Relaxed structures: La4Ni3O8

In La4Ni3O8, one Ni atom in 6 (site 1 of 2) was replaced by Ag, Pt or Au. All runs used one cell of 30 atoms, in which the atoms and the lattice relaxed.

La4Ni3O8 (I4/mmm), spin-polarized, relaxed in r2SCAN:
{"group": "I4/mmm", "cell": {"a": 3.949, "c": 26.231}, "sites": [["La", "4e", 0, 0, 0.2991], ["La", "4e", 0, 0, 0.434], ["Ni", "2a", 0, 0, 0], ["Ni", "4e", 0, 0, 0.1245], ["O", "4c", 0, 0.5, 0], ["O", "4d", 0, 0.5, 0.25], ["O", "8g", 0, 0.5, 0.1258]]}

La4Ni3O8 (I4/mmm), spin-polarized, relaxed in PBEsol (doubtful):
{"group": "I4/mmm", "cell": {"a": 3.897, "c": 26.074}, "sites": [["La", "4e", 0, 0, 0.2994], ["La", "4e", 0, 0, 0.4343], ["Ni", "2a", 0, 0, 0], ["Ni", "4e", 0, 0, 0.1226], ["O", "4c", 0, 0.5, 0], ["O", "4d", 0, 0.5, 0.25], ["O", "8g", 0, 0.5, 0.1262]]}

Ag substituting for Ni (site 1 of 2) in La4Ni3O8 (I4/mmm), 1 in 6, spin-polarized, relaxed in r2SCAN:
{"group": "Cmmm", "cell": {"a": 5.674, "b": 25.977, "c": 5.673}, "sites": [["Ag", "2a", 0, 0, 0], ["La", "4i", 0, 0.2987, 0], ["La", "4i", 0, 0.4331, 0], ["La", "4j", 0, 0.0669, 0.5], ["La", "4j", 0, 0.2014, 0.5], ["Ni", "2c", 0, 0.5, 0.5], ["Ni", "4i", 0, 0.1235, 0], ["Ni", "4j", 0, 0.3756, 0.5], ["O", "8m", 0.25, 0.25, 0.2497], ["O", "8o", 0.2294, 0.5, 0.2706], ["O", "16r", 0.2496, 0.1254, 0.2496]]}

Ag substituting for Ni (site 1 of 2) in La4Ni3O8 (I4/mmm), 1 in 6, spin-polarized, relaxed in PBEsol (doubtful):
{"group": "Cmmm", "cell": {"a": 5.605, "b": 25.812, "c": 5.605}, "sites": [["Ag", "2a", 0, 0, 0], ["La", "4i", 0, 0.2989, 0], ["La", "4i", 0, 0.4333, 0], ["La", "4j", 0, 0.0668, 0.5], ["La", "4j", 0, 0.2012, 0.5], ["Ni", "2c", 0, 0.5, 0.5], ["Ni", "4i", 0, 0.1217, 0], ["Ni", "4j", 0, 0.3772, 0.5], ["O", "8m", 0.25, 0.25, 0.2498], ["O", "8o", 0.231, 0.5, 0.269], ["O", "16r", 0.2498, 0.3741, 0.2502]]}

Pt substituting for Ni (site 1 of 2) in La4Ni3O8 (I4/mmm), 1 in 6, spin-polarized, relaxed in r2SCAN:
30
Lattice="-3.9857 3.9856 -0.0016 -3.9857 -3.9856 -0.0017 1.9984 1.9932 13.2" pbc="T T T"
O -4.283 -1.963 0.01
O -2.031 -0.276 0.011
Ni -4.001 0.007 0.006
Pt -0.015 0.007 0.011
O -5.97 0.289 0.009
O -3.718 1.976 0.011
La -2.008 -1.986 1.841
La -2.008 2 1.841
Ni -4 0.007 3.315
Ni -0.015 0.007 3.328
O -3.949 -1.985 3.355
O -5.993 -0.045 3.355
O -2.008 0.059 3.356
O -4.053 1.999 3.355
La -2.005 -1.988 5.337
La -2.005 1.998 5.336
O -2.01 0.001 6.61
O -3.993 2.003 6.61
O -0.018 1.994 6.611
O -2 3.996 6.61
La -4 0.005 7.883
La -0.014 0.005 7.884
Ni -2.003 -1.986 9.893
O -1.949 0.007 9.865
O -3.995 1.947 9.864
Ni -2.003 2 9.906
O -0.01 2.052 9.866
O -2.054 3.992 9.865
La -3.995 0.007 11.38
La -0.009 0.007 11.381

Pt substituting for Ni (site 1 of 2) in La4Ni3O8 (I4/mmm), 1 in 6, spin-polarized, relaxed in PBEsol (doubtful):
30
Lattice="-3.9345 3.9344 -0.0009 -3.9345 -3.9344 0.0007 1.9676 1.9647 13.129" pbc="T T T"
O -4.251 -1.92 0.01
O -2.023 -0.295 0.01
Ni -3.949 0.007 0.011
Pt -0.015 0.007 0.009
O -5.876 0.308 0.009
O -3.648 1.933 0.009
La -1.982 -1.96 1.839
La -1.982 1.974 1.838
Ni -3.949 0.007 3.262
Ni -0.015 0.006 3.261
O -3.911 -1.959 3.356
O -5.915 -0.031 3.356
O -1.983 0.045 3.356
O -3.987 1.972 3.356
La -1.982 -1.964 5.3
La -1.982 1.97 5.299
O -1.986 0.001 6.576
O -3.946 1.974 6.576
O -0.018 1.968 6.576
O -1.978 3.942 6.575
La -3.95 0.004 7.844
La -0.015 0.004 7.844
O -1.94 0.006 9.8
O -3.948 1.93 9.799
O -0.016 2.014 9.799
O -2.024 3.937 9.798
Ni -1.982 -1.963 9.882
Ni -1.982 1.972 9.882
La -3.949 0.005 11.328
La -0.015 0.004 11.328
